Relaxed structures: Fe

Films of Fe with (0001) faces were cut to different thicknesses. Each has the bulk's composition, and bare surfaces. The in-plane lattice was held at the bulk's, and all atoms relaxed.

The (0001) surface of Fe (P63/mmc), 15.4 Å film, relaxed in PBEsol (VASP) (doubtful):
8
Lattice="2.4272 0 0 -1.2136 2.102 0 0 0 26.4384" pbc="T T F"
Fe 1.214 0.701 6.554
Fe 0 1.401 8.407
Fe 1.214 0.701 10.335
Fe 0 1.401 12.262
Fe 1.214 0.701 14.176
Fe 0 1.401 16.104
Fe 1.214 0.701 18.031
Fe 0 1.401 19.885

The (0001) surface of Fe (P63/mmc), 21.1 Å film, relaxed in PBEsol (VASP) (doubtful):
11
Lattice="2.4272 0 0 -1.2136 2.102 0 0 0 32.1977" pbc="T T F"
Fe 1.214 0.701 6.552
Fe 0 1.401 8.406
Fe 1.214 0.701 10.331
Fe 0 1.401 12.262
Fe 1.214 0.701 14.18
Fe 0 1.401 16.099
Fe 1.214 0.701 18.018
Fe 0 1.401 19.936
Fe 1.214 0.701 21.867
Fe 0 1.401 23.792
Fe 1.214 0.701 25.646
